Relaxed structures: MnAl2Te4

Shear strain was applied to MnAl2Te4 between [001] and [100]. The strain is the decrease of the right angle between them, in hundredths of a radian. Indices refer to the conventional cell of the ordered crystal (I-42m). Only the atoms relaxed in the strained cells.

MnAl2Te4 (I-42m), +1.8% shear strain between [001] and [100], spin-polarized, relaxed in PBE (GPAW):
{"group": "C2", "cell": {"a": 13.786, "b": 5.974, "c": 5.974, "beta": 114.64}, "sites": [["Al", "4c", 0.25, 0.0003, 0.7489], ["Mn", "2a", 0, 0.0039, 0], ["Te", "4c", 0.1202, 0.2655, 0.3894], ["Te", "4c", 0.1214, 0.7323, 0.8576]]}

MnAl2Te4 (I-42m), +3.6% shear strain between [001] and [100], spin-polarized, relaxed in PBE (GPAW):
{"group": "C2", "cell": {"a": 13.69, "b": 5.974, "c": 5.975, "beta": 113.8}, "sites": [["Al", "4c", 0.2499, 0.0006, 0.7477], ["Mn", "2a", 0, 0.0077, 0], ["Te", "4c", 0.1196, 0.2643, 0.3914], ["Te", "4c", 0.122, 0.7312, 0.8611]]}

MnAl2Te4 (I-42m), +5.4% shear strain between [001] and [100], spin-polarized, relaxed in PBE (GPAW):
{"group": "C2", "cell": {"a": 13.594, "b": 5.974, "c": 5.976, "beta": 112.95}, "sites": [["Al", "4c", 0.2497, 0.001, 0.7465], ["Mn", "2a", 0, 0.0115, 0], ["Te", "4c", 0.119, 0.2632, 0.3931], ["Te", "4c", 0.1226, 0.73, 0.8646]]}
